Relaxed structures: Fe2Co3Pd3

One point defect at a time was put into Fe2Co3Pd3: Pd vacancy (next to 4 Co, 4 Fe and 4 Pd); Fe-on-Pd antisite (next to 4 Co, 4 Fe and 4 Pd). The perfect cell has 32 atoms. Its lattice was held, and the atoms relaxed.

Fe2Co3Pd3 (P-4m2), spin-polarized, relaxed in r2SCAN:
{"group": "P-4m2", "cell": {"a": 3.742, "c": 7.328}, "sites": [["Co", "1c", 0.5, 0.5, 0.5], ["Co", "2g", 0, 0.5, 0.7334], ["Fe", "1a", 0, 0, 0], ["Fe", "1d", 0, 0, 0.5], ["Pd", "1b", 0.5, 0.5, 0], ["Pd", "2g", 0, 0.5, 0.2572]]}

A neutral Pd vacancy (next to 4 Co, 4 Fe and 4 Pd) in Fe2Co3Pd3 (P-4m2), 32-atom cell, spin-polarized, relaxed in r2SCAN:
{"group": "I-4m2", "cell": {"a": 7.484, "c": 14.656}, "sites": [["Co", "2c", 0, 0.5, 0.25], ["Co", "2d", 0, 0.5, 0.75], ["Co", "4e", 0, 0, 0.2485], ["Co", "8i", 0, 0.2557, 0.6329], ["Co", "8i", 0, 0.2564, 0.1362], ["Fe", "8g", 0.2488, 0.2488, 0], ["Fe", "8h", 0.2462, 0.2538, 0.75], ["Pd", "2b", 0, 0, 0.5], ["Pd", "4f", 0, 0.5, 0.001], ["Pd", "8i", 0, 0.2347, 0.8786], ["Pd", "8i", 0, 0.2467, 0.3708]]}

A neutral Pd vacancy (next to 4 Co, 4 Fe and 4 Pd) in Fe2Co3Pd3 (P-4m2), 32-atom cell, spin-polarized, relaxed in PBEsol:
{"group": "I-4m2", "cell": {"a": 7.375, "c": 14.581}, "sites": [["Co", "2c", 0, 0.5, 0.25], ["Co", "2d", 0, 0.5, 0.75], ["Co", "4e", 0, 0, 0.2482], ["Co", "8i", 0, 0.2541, 0.1331], ["Co", "8i", 0, 0.2543, 0.6328], ["Fe", "8g", 0.2459, 0.2459, 0], ["Fe", "8h", 0.2478, 0.2522, 0.75], ["Pd", "2b", 0, 0, 0.5], ["Pd", "4f", 0, 0.5, 0.0002], ["Pd", "8i", 0, 0.2381, 0.8764], ["Pd", "8i", 0, 0.2477, 0.3709]]}

A neutral Fe-on-Pd antisite (next to 4 Co, 4 Fe and 4 Pd) in Fe2Co3Pd3 (P-4m2), 32-atom cell, spin-polarized, relaxed in r2SCAN:
{"group": "I-4m2", "cell": {"a": 7.484, "c": 14.656}, "sites": [["Co", "2c", 0, 0.5, 0.25], ["Co", "2d", 0, 0.5, 0.75], ["Co", "4e", 0, 0, 0.2481], ["Co", "8i", 0, 0.2526, 0.6334], ["Co", "8i", 0, 0.2532, 0.1295], ["Fe", "2a", 0, 0, 0], ["Fe", "8g", 0.2479, 0.2479, 0], ["Fe", "8h", 0.2498, 0.2502, 0.75], ["Pd", "2b", 0, 0, 0.5], ["Pd", "4f", 0, 0.5, 0.5001], ["Pd", "8i", 0, 0.2462, 0.873], ["Pd", "8i", 0, 0.2481, 0.3711]]}

A neutral Fe-on-Pd antisite (next to 4 Co, 4 Fe and 4 Pd) in Fe2Co3Pd3 (P-4m2), 32-atom cell, spin-polarized, relaxed in PBEsol:
{"group": "I-4m2", "cell": {"a": 7.375, "c": 14.581}, "sites": [["Co", "2c", 0, 0.5, 0.25], ["Co", "2d", 0, 0.5, 0.75], ["Co", "4e", 0, 0, 0.2493], ["Co", "8i", 0, 0.2504, 0.1289], ["Co", "8i", 0, 0.2521, 0.6334], ["Fe", "2a", 0, 0, 0], ["Fe", "8g", 0.2458, 0.2458, 0], ["Fe", "8h", 0.2499, 0.2501, 0.25], ["Pd", "2b", 0, 0, 0.5], ["Pd", "4f", 0, 0.5, 0.5009], ["Pd", "8i", 0, 0.2456, 0.8724], ["Pd", "8i", 0, 0.2492, 0.3711]]}
